Computed properties of BiIn3S2Te4 (R3m)

BiIn3S2Te4 was built from BiSb3S2Te4 (R3m; itself made from BiSb3Te6 by substitution) by replacing Sb by Sc, then replacing Sc by In.

How was it computed?
Structure relaxed by r2SCAN+D3(BJ) in a DFT program. Relaxed separately: the hybrid HSE06+D3(BJ) and rVV10.

Computing times, on virtual CPUs of a shared AMD EPYC server
Method | k-points | One run
r2SCAN+D3(BJ) | 9×9×9 | 3 min on 2 CPUs
rVV10 | 9×9×9 | 3.2 min on 1 CPU
r2SCAN+D3(BJ)-ATM+SOC | 9×9×9 | 4.9 min on 6 CPUs
HISS | 5×5×5 | 1.9 min on 6 CPUs
HSE06+D3(BJ) | 9×9×9 | 3 min on 16 CPUs
One run is the wall time to compute the 10-atom cell from scratch, at fixed geometry with those k-points, plus any analysis of its bands, orbitals and charges, which differs between methods.

Spin-orbit coupling is left out of the properties listed below, though the crystal holds Bi and Te. The formation energy's elemental references include the S8 molecule. HSE06+D3(BJ): In tests on layered crystals, this functional made a layer's own lattice about 1% too small, and put the layers about 3% too close. The density of states is a broadened average over interpolated bands, and can be 20% or more from the value at the Fermi level itself.

Where are the atoms?
{"space_group": "R3m (No. 160, hexagonal axes)", "abc_angstrom": [4.151, 4.151, 58.555], "angles": [90, 90, 120], "sites": [["S", "3a", 0, 0, 0.8918], ["S", "3a", 0, 0, 0.3881], ["In", "3a", 0, 0, 0.7031], ["In", "3a", 0, 0, 0.3014], ["In", "3a", 0, 0, 0.7981], ["Te", "3a", 0, 0, 0.6086], ["Te", "3a", 0, 0, 0.1056], ["Te", "3a", 0, 0, 0.0022], ["Te", "3a", 0, 0, 0.4987], ["Bi", "3a", 0, 0, 0.2021]]}

What is known of its stability?
At 0 K, r2SCAN+D3(BJ) finds it unstable, with imaginary vibration at the zone centre (down to 52i cm⁻¹).

What does the calculation predict?
Method | Band gap (eV) | Formation energy (eV/atom) | Volume per atom (Å³) | Density of states at E_F (states/eV per atom)
r2SCAN+D3(BJ) | 0.02 | −0.410 | 29.13 | n/a
HSE06+D3(BJ) | 0.25 | −0.384 | 27.37 | n/a
rVV10 | 0.00 | −0.294 | 30.13 | 0.30